Relaxed structures: Si2CO6

In Si2CO6, every Si atom was replaced by Ge or Sn. Each began in the structure of Si2CO6, and the atoms and the lattice relaxed within its symmetry.

Ge2CO6 (C222), held on the lattice of Si2CO6, relaxed in PBE (GPAW) (doubtful):
{"group": "C222", "cell": {"a": 4.937, "b": 8.202, "c": 5.298}, "sites": [["C", "2b", 0, 0.5, 0], ["Ge", "4k", 0.25, 0.25, 0.3272], ["O", "4h", 0, 0.1539, 0.5], ["O", "8l", 0.1791, 0.4178, 0.1467]]}
